Computed properties of W3Ti2 (C2/m)

This crystal was derived from W3Mo2 (C2/m; itself made from W by substitution) by replacing Mo by Ti.

How was it computed?
Structure relaxed by PBEsol in the program VASP. Relaxed separately: the machine-learned potential PET-MAD-S 1.6.

Computing times, on virtual CPUs of a shared server
Method | k-points | One run
PBEsol (VASP) | 8×8×13 | 3 min on 2 CPUs
PET-MAD-S 1.6 | n/a | under 1 s on 1 CPU
One run is the wall time to compute the 5-atom cell from scratch, at fixed geometry with those k-points, plus any analysis of its bands, orbitals and charges, which differs between methods.

The density of states is a broadened average over interpolated bands, and can be 20% or more from the value at the Fermi level itself.

Where are the atoms?
The crystal is monoclinic (C2/m). Its primitive cell in POSCAR format:
W3Ti2
1.0
6.5096 -2.2134 -0.0388
6.5096 2.2134 -0.0388
-0.3991 0 2.7142
Ti W
2 3
Direct
0.4011 0.4011 0.6137
0.5989 0.5989 0.3863
0 0 0
0.7994 0.7994 0.1826
0.2006 0.2006 0.8174

What is known of its stability?
At 0 K, PET-MAD-S 1.6 finds no imaginary vibration in a supercell of 80 atoms.

What does the calculation predict?
Property | Method and value
Formation energy (eV/atom) | PBEsol gives −0.061, PET-MAD-S 1.6 gives −0.114
Volume per atom (Å³) | PBEsol gives 15.63, PET-MAD-S 1.6 gives 16.05
Bulk modulus (GPa) | PET-MAD-S 1.6 gives 191
Density of states at E_F (states/eV per atom) | PBEsol gives 1.09

It has no band gap in PBEsol, and the states at the Fermi level are mainly Ti d and W d.